Monoclinic Ba2CaPbS4 from first principles

This crystal was derived from Ba2CaSnTe4 (P2/m) by replacing Sn by Pb, then replacing Te by S.

Method
r2SCAN: meta-GGA DFT (our DFT code), gave the structure
HSE06: hybrid DFT (VASP), at the r2SCAN geometry
PBEsol: plane-wave DFT (our DFT code), relaxed for itself

Computing times, on virtual CPUs of a shared AMD EPYC server
Method | k-points | One run
r2SCAN (our DFT code) | 3×5×3 | 43 s on 1 CPU
PBEsol (our DFT code) | 3×5×3 | 30 s on 1 CPU
r2SCAN+rVV10 (our DFT code) | 3×5×3 | 28 s on 1 CPU
RS-DDH (VASP) | 2×3×2 | not given
HSE06 (VASP) | 2×4×2 | not given
One run is the wall time to compute the 8-atom cell from scratch, at fixed geometry with those k-points, plus any analysis of its bands, orbitals and charges, which differs between methods. One run of RS-DDH (VASP) leaves out the run for its permittivity. Semilocal runs correct the energies, forces and stresses of HSE06 (VASP) for a coarse k-mesh, and a single run's time leaves them out.

Spin-orbit coupling is left out of the properties listed below, though the crystal holds Pb. The formation energy's elemental references include the S8 molecule. The HSE06 k-mesh is coarse, which can put its gap about 0.05 eV off.

Properties
Band gap (eV): r2SCAN gives 2.35, HSE06 gives 2.84, PBEsol gives 1.81
Formation energy (eV/atom): r2SCAN gives −1.980, PBEsol gives −1.746
Volume per atom (Å³): r2SCAN gives 28.88, PBEsol gives 27.77
Mean static permittivity: r2SCAN gives 20.5, PBEsol gives 19.1
Bulk modulus (GPa): PBEsol gives 53
Long-wavelength refractive index: r2SCAN gives 2.36, PBEsol gives 2.52

In r2SCAN the gap is indirect; the valence edge is mainly S p; the conduction edge is mainly Ba d and Ca d.

Stability
At 0 K, r2SCAN finds no imaginary vibration at the zone centre.

Structure
{"space_group": "P2/m (No. 10)", "abc_angstrom": [7.487, 4.338, 7.542], "angles": [90, 109.41, 90], "sites": [["Ca", "1e", 0.5, 0.5, 0], ["Pb", "1g", 0.5, 0, 0.5], ["S", "2m", 0.7277, 0, 0.2358], ["S", "2n", 0.2681, 0.5, 0.2482], ["Ba", "1a", 0, 0, 0], ["Ba", "1f", 0, 0.5, 0.5]]}

Ba has 6 S at 3.12 to 3.19 Å; Ca has 6 S at 2.95 to 2.96 Å; Pb has 6 S at 3.02 Å.